Relaxed structures: Si

Films of Si with (001) faces were cut to different thicknesses. Hydrogen caps every broken bond. The in-plane lattice was held at the bulk's, and all atoms relaxed.

The (001) surface of Si (Ia-3), 6.7 Å film, hydrogen-capped, relaxed in PBE:
24
Lattice="6.6597 0 0 0 6.6597 0 0 0 20.1082" pbc="T T F"
H 1.854 0.721 6.425
H 4.805 2.609 6.425
H 1.476 4.051 6.425
H 5.184 5.939 6.425
Si 2.364 1.004 7.811
Si 4.296 2.326 7.811
Si 0.966 4.334 7.811
Si 5.694 5.655 7.811
Si 5.698 0.99 9.087
Si 0.962 2.34 9.087
Si 4.292 4.32 9.087
Si 2.368 5.669 9.087
Si 4.292 0.99 11.022
Si 2.368 2.34 11.022
Si 5.698 4.32 11.022
Si 0.962 5.669 11.022
Si 0.966 1.004 12.298
Si 5.694 2.326 12.298
Si 2.364 4.334 12.298
Si 4.296 5.655 12.298
H 1.476 0.721 13.684
H 5.184 2.609 13.684
H 1.854 4.051 13.684
H 4.805 5.939 13.684

The (001) surface of Si (Ia-3), 10.0 Å film, hydrogen-capped, relaxed in PBE:
32
Lattice="6.6597 0 0 0 6.6597 0 0 0 23.4375" pbc="T T F"
H 1.854 0.729 6.422
H 4.805 2.601 6.422
H 1.476 4.059 6.422
H 5.184 5.931 6.422
Si 2.362 1.007 7.81
Si 4.297 2.323 7.81
Si 0.967 4.336 7.81
Si 5.692 5.653 7.81
Si 5.698 0.986 9.09
Si 0.962 2.344 9.09
Si 4.291 4.316 9.09
Si 2.368 5.673 9.09
Si 4.319 0.992 11.048
Si 2.341 2.338 11.048
Si 5.671 4.322 11.048
Si 0.989 5.667 11.048
Si 0.989 0.992 12.39
Si 5.671 2.338 12.39
Si 2.341 4.322 12.39
Si 4.319 5.667 12.39
Si 2.368 0.986 14.348
Si 4.291 2.344 14.348
Si 0.962 4.316 14.348
Si 5.698 5.673 14.348
Si 5.692 1.007 15.627
Si 0.967 2.323 15.627
Si 4.297 4.336 15.627
Si 2.362 5.653 15.627
H 5.184 0.729 17.015
H 1.476 2.601 17.015
H 4.805 4.059 17.015
H 1.854 5.931 17.015

The (001) surface of Si (Ia-3), 13.3 Å film, hydrogen-capped, relaxed in PBE:
40
Lattice="6.6597 0 0 0 6.6597 0 0 0 26.7668" pbc="T T F"
H 1.855 0.729 6.422
H 4.804 2.6 6.422
H 1.474 4.059 6.422
H 5.185 5.93 6.422
Si 2.363 1.007 7.811
Si 4.297 2.323 7.811
Si 0.967 4.336 7.811
Si 5.692 5.653 7.811
Si 5.699 0.986 9.09
Si 0.961 2.344 9.09
Si 4.291 4.316 9.09
Si 2.369 5.673 9.09
Si 4.32 0.995 11.049
Si 2.34 2.335 11.049
Si 5.67 4.324 11.049
Si 0.99 5.665 11.049
Si 0.989 0.988 12.394
Si 5.671 2.342 12.394
Si 2.341 4.318 12.394
Si 4.319 5.672 12.394
Si 2.341 0.988 14.373
Si 4.319 2.342 14.373
Si 0.989 4.318 14.373
Si 5.671 5.672 14.373
Si 5.67 0.995 15.718
Si 0.99 2.335 15.718
Si 4.32 4.324 15.718
Si 2.34 5.665 15.718
Si 4.291 0.986 17.676
Si 2.369 2.344 17.676
Si 5.699 4.316 17.676
Si 0.961 5.673 17.676
Si 0.967 1.007 18.956
Si 5.692 2.323 18.956
Si 2.363 4.336 18.956
Si 4.297 5.653 18.956
H 1.474 0.729 20.345
H 5.185 2.6 20.345
H 1.855 4.059 20.345
H 4.804 5.93 20.345
